Computed properties of ScPt5As (P4/mmm)

ScPt5As was modelled from ScPd5As (P4/mmm) by replacing Pd by Pt.

Method
Structure relaxed by r2SCAN in our DFT code. Relaxed separately: the hybrid HSE06 (our DFT code), PBEsol (our DFT code) and the machine-learned potential MACE-MPA-0.

Computing times, on virtual CPUs of a shared AMD EPYC server
Method | k-points | One run
r2SCAN (our DFT code) | 9×9×5 | 65 s on 1 CPU
r2SCAN (VASP) | 9×9×5 | not given
PBEsol (our DFT code) | 9×9×5 | 31 s on 1 CPU
r2SCAN+rVV10 (our DFT code) | 9×9×5 | 31 s on 1 CPU
SCAN+rVV10 (VASP) | 9×9×5 | not given
HSE06 (our DFT code) | 7×7×4 | 50 s on 4 CPUs
MACE-MPA-0 | n/a | under 1 s on 1 CPU
One run is the wall time to compute the 7-atom cell from scratch, at fixed geometry with those k-points, plus any analysis of its bands, orbitals and charges, which differs between methods.

HSE06 tends to make a metal's bands too wide and its moments too large, so a GGA is often nearer to measurement. The density of states is a broadened average over interpolated bands, and can be 20% or more from the value at the Fermi level itself.

Structure
data_ScPt5As
_symmetry_space_group_name_H-M 'P4/mmm'
_symmetry_Int_Tables_number 123
_cell_length_a 4.012
_cell_length_b 4.012
_cell_length_c 7.048
_cell_angle_alpha 90
_cell_angle_beta 90
_cell_angle_gamma 90
loop_
_atom_site_label
_atom_site_fract_x
_atom_site_fract_y
_atom_site_fract_z
Sc1 0 0 0
As1 0.5 0.5 0.5
Pt1 0.5 0.5 0
Pt2 0 0.5 0.2803

Properties
Formation energy (eV/atom): r2SCAN gives −0.820, HSE06 gives −0.954, PBEsol gives −0.759, MACE-MPA-0 gives −0.753
Volume per atom (Å³): r2SCAN gives 16.21, HSE06 gives 16.06, PBEsol gives 15.93, MACE-MPA-0 gives 16.50
Bulk modulus (GPa): r2SCAN gives 207, HSE06 gives 213, PBEsol gives 215, MACE-MPA-0 gives 192
Density of states at E_F (states/eV per atom): r2SCAN gives 0.21, HSE06 gives 0.11, PBEsol gives 0.21
Shear modulus (GPa): r2SCAN gives 77, HSE06 gives 85, PBEsol gives 82, MACE-MPA-0 gives 65
Debye temperature from elasticity (K): r2SCAN gives 289, HSE06 gives 304, PBEsol gives 298, MACE-MPA-0 gives 267

It has no band gap in r2SCAN. It has none in HSE06 either.

Stability
At 0 K, PBEsol finds no imaginary vibration at the zone centre.